Relaxed structures: PbSi5C5Sn

Hydrostatic pressure was applied to PbSi5C5Sn. The atoms and the lattice relaxed at each pressure.

PbSi5C5Sn (P3m1), at 1 GPa, relaxed in rev-vdW-DF2 (Quantum ESPRESSO):
{"group": "P3m1", "cell": {"a": 3.116, "c": 19.285}, "sites": [["C", "1a", 0, 0, 0.5752], ["C", "1b", "1/3", "2/3", 0.4436], ["C", "1b", "1/3", "2/3", 0.8364], ["C", "1c", "2/3", "1/3", 0.706], ["C", "1c", "2/3", "1/3", 0.9664], ["Pb", "1a", 0, 0, 0.2666], ["Si", "1a", 0, 0, 0.4116], ["Si", "1a", 0, 0, 0.674], ["Si", "1b", "1/3", "2/3", 0.5431], ["Si", "1b", "1/3", "2/3", 0.9357], ["Si", "1c", "2/3", "1/3", 0.8047], ["Sn", "1c", "2/3", "1/3", 0.0828]]}

PbSi5C5Sn (P3m1), at 2 GPa, relaxed in rev-vdW-DF2 (Quantum ESPRESSO):
{"group": "P3m1", "cell": {"a": 3.111, "c": 19.082}, "sites": [["C", "1a", 0, 0, 0.5742], ["C", "1b", "1/3", "2/3", 0.4414], ["C", "1b", "1/3", "2/3", 0.8378], ["C", "1c", "2/3", "1/3", 0.7061], ["C", "1c", "2/3", "1/3", 0.9689], ["Pb", "1a", 0, 0, 0.2629], ["Si", "1a", 0, 0, 0.4091], ["Si", "1a", 0, 0, 0.6739], ["Si", "1b", "1/3", "2/3", 0.5417], ["Si", "1b", "1/3", "2/3", 0.938], ["Si", "1c", "2/3", "1/3", 0.8058], ["Sn", "1c", "2/3", "1/3", 0.0864]]}

PbSi5C5Sn (P3m1), at 4 GPa, relaxed in rev-vdW-DF2 (Quantum ESPRESSO):
{"group": "P3m1", "cell": {"a": 3.099, "c": 18.891}, "sites": [["C", "1a", 0, 0, 0.5733], ["C", "1b", "1/3", "2/3", 0.4396], ["C", "1b", "1/3", "2/3", 0.8388], ["C", "1c", "2/3", "1/3", 0.7062], ["C", "1c", "2/3", "1/3", 0.9708], ["Pb", "1a", 0, 0, 0.2604], ["Si", "1a", 0, 0, 0.4071], ["Si", "1a", 0, 0, 0.6738], ["Si", "1b", "1/3", "2/3", 0.5407], ["Si", "1b", "1/3", "2/3", 0.9397], ["Si", "1c", "2/3", "1/3", 0.8066], ["Sn", "1c", "2/3", "1/3", 0.0891]]}
